Relaxed structures: Rb2PdC2

Biaxial strain was applied to Rb2PdC2 in the (0001) plane. Positive strain is tensile. The atoms and the rest of the lattice relaxed, so that the only stress is the imposed one.

Rb2PdC2 (P-3m1), relaxed in PBE (Quantum ESPRESSO):
{"group": "P-3m1", "cell": {"a": 5.456, "c": 5.296}, "sites": [["C", "2c", 0, 0, 0.3798], ["Pd", "1a", 0, 0, 0], ["Rb", "2d", "1/3", "2/3", 0.2788]]}

Rb2PdC2 (P-3m1), relaxed in AM05 (VASP):
{"group": "P-3m1", "cell": {"a": 5.406, "c": 5.237}, "sites": [["C", "2c", 0, 0, 0.3784], ["Pd", "1a", 0, 0, 0], ["Rb", "2d", "1/3", "2/3", 0.2771]]}

Rb2PdC2 (P-3m1), -1.5% biaxial strain in the (0001) plane, relaxed in PBE (Quantum ESPRESSO):
{"group": "P-3m1", "cell": {"a": 5.374, "c": 5.304}, "sites": [["C", "2c", 0, 0, 0.38], ["Pd", "1a", 0, 0, 0], ["Rb", "2d", "1/3", "2/3", 0.2791]]}

Rb2PdC2 (P-3m1), -0.75% biaxial strain in the (0001) plane, relaxed in PBE (Quantum ESPRESSO):
{"group": "P-3m1", "cell": {"a": 5.415, "c": 5.3}, "sites": [["C", "2c", 0, 0, 0.3799], ["Pd", "1a", 0, 0, 0], ["Rb", "2d", "1/3", "2/3", 0.279]]}

Rb2PdC2 (P-3m1), +0.75% biaxial strain in the (0001) plane, relaxed in PBE (Quantum ESPRESSO):
{"group": "P-3m1", "cell": {"a": 5.497, "c": 5.293}, "sites": [["C", "2c", 0, 0, 0.3797], ["Pd", "1a", 0, 0, 0], ["Rb", "2d", "1/3", "2/3", 0.2785]]}

Rb2PdC2 (P-3m1), +1.5% biaxial strain in the (0001) plane, relaxed in PBE (Quantum ESPRESSO):
{"group": "P-3m1", "cell": {"a": 5.538, "c": 5.29}, "sites": [["C", "2c", 0, 0, 0.3796], ["Pd", "1a", 0, 0, 0], ["Rb", "2d", "1/3", "2/3", 0.2783]]}

Rb2PdC2 (P-3m1), +1.5% biaxial strain in the (0001) plane, relaxed in AM05 (VASP):
{"group": "P-3m1", "cell": {"a": 5.487, "c": 5.231}, "sites": [["C", "2c", 0, 0, 0.3782], ["Pd", "1a", 0, 0, 0], ["Rb", "2d", "1/3", "2/3", 0.2766]]}

Rb2PdC2 (P-3m1), +1.5% biaxial strain in the (0001) plane, other dimensions held, relaxed in PBE (Quantum ESPRESSO):
{"group": "P-3m1", "cell": {"a": 5.538, "c": 5.296}, "sites": [["C", "2c", 0, 0, 0.3797], ["Pd", "1a", 0, 0, 0], ["Rb", "2d", "1/3", "2/3", 0.2781]]}
